Relaxed structures: Pb2SSe

In Pb2SSe, every Pb atom was replaced by Mg, Sr or Ba. Each began in the structure of Pb2SSe, and the atoms and the lattice relaxed within its symmetry.

Pb2SSe (R-3m), relaxed in PBEsol (our DFT code):
{"group": "R-3m", "cell": {"a": 4.244, "c": 20.788}, "sites": [["Pb", "6c", 0, 0, 0.2467], ["S", "3b", 0, 0, 0.5], ["Se", "3a", 0, 0, 0]]}

Pb2SSe (R-3m), relaxed in MS0 (VASP):
{"group": "R-3m", "cell": {"a": 4.284, "c": 20.997}, "sites": [["Pb", "6c", 0, 0, 0.2471], ["S", "3b", 0, 0, 0.5], ["Se", "3a", 0, 0, 0]]}

Mg2SSe (R-3m), relaxed in PBEsol (our DFT code):
{"group": "R-3m", "cell": {"a": 3.759, "c": 18.424}, "sites": [["Mg", "6c", 0, 0, 0.2467], ["S", "3b", 0, 0, 0.5], ["Se", "3a", 0, 0, 0]]}

Mg2SSe (R-3m), relaxed in r2SCAN (our DFT code):
{"group": "R-3m", "cell": {"a": 3.775, "c": 18.499}, "sites": [["Mg", "6c", 0, 0, 0.2469], ["S", "3b", 0, 0, 0.5], ["Se", "3a", 0, 0, 0]]}

Mg2SSe (R-3m), relaxed in MS0 (VASP):
{"group": "R-3m", "cell": {"a": 3.768, "c": 18.476}, "sites": [["Mg", "6c", 0, 0, 0.2468], ["S", "3b", 0, 0, 0.5], ["Se", "3a", 0, 0, 0]]}

Sr2SSe (R-3m), relaxed in PBEsol (our DFT code):
{"group": "R-3m", "cell": {"a": 4.299, "c": 21.086}, "sites": [["S", "3b", 0, 0, 0.5], ["Se", "3a", 0, 0, 0], ["Sr", "6c", 0, 0, 0.2472]]}

Sr2SSe (R-3m), relaxed in LDA (GPAW):
{"group": "R-3m", "cell": {"a": 4.257, "c": 20.88}, "sites": [["S", "3b", 0, 0, 0.5], ["Se", "3a", 0, 0, 0], ["Sr", "6c", 0, 0, 0.2472]]}

Sr2SSe (R-3m), relaxed in MS0 (VASP):
{"group": "R-3m", "cell": {"a": 4.37, "c": 21.431}, "sites": [["S", "3b", 0, 0, 0.5], ["Se", "3a", 0, 0, 0], ["Sr", "6c", 0, 0, 0.2472]]}

Ba2SSe (R-3m), relaxed in PBEsol (our DFT code):
{"group": "R-3m", "cell": {"a": 4.552, "c": 22.321}, "sites": [["Ba", "6c", 0, 0, 0.2472], ["S", "3b", 0, 0, 0.5], ["Se", "3a", 0, 0, 0]]}

Ba2SSe (R-3m), relaxed in LDA (GPAW):
{"group": "R-3m", "cell": {"a": 4.52, "c": 22.166}, "sites": [["Ba", "6c", 0, 0, 0.2472], ["S", "3b", 0, 0, 0.5], ["Se", "3a", 0, 0, 0]]}

Ba2SSe (R-3m), relaxed in MS0 (VASP):
{"group": "R-3m", "cell": {"a": 4.623, "c": 22.67}, "sites": [["Ba", "6c", 0, 0, 0.2473], ["S", "3b", 0, 0, 0.5], ["Se", "3a", 0, 0, 0]]}

Ba2SSe (R-3m), held on the lattice of Pb2SSe, relaxed in PBEsol (our DFT code):
{"group": "R-3m", "cell": {"a": 4.244, "c": 20.788}, "sites": [["Ba", "6c", 0, 0, 0.2468], ["S", "3b", 0, 0, 0.5], ["Se", "3a", 0, 0, 0]]}

Ba2SSe (R-3m), held on the lattice of Pb2SSe, relaxed in LDA (GPAW):
{"group": "R-3m", "cell": {"a": 4.196, "c": 20.552}, "sites": [["Ba", "6c", 0, 0, 0.2469], ["S", "3b", 0, 0, 0.5], ["Se", "3a", 0, 0, 0]]}

Ba2SSe (R-3m), held on the lattice of Pb2SSe, relaxed in MS0 (VASP):
{"group": "R-3m", "cell": {"a": 4.284, "c": 20.995}, "sites": [["Ba", "6c", 0, 0, 0.2469], ["S", "3b", 0, 0, 0.5], ["Se", "3a", 0, 0, 0]]}
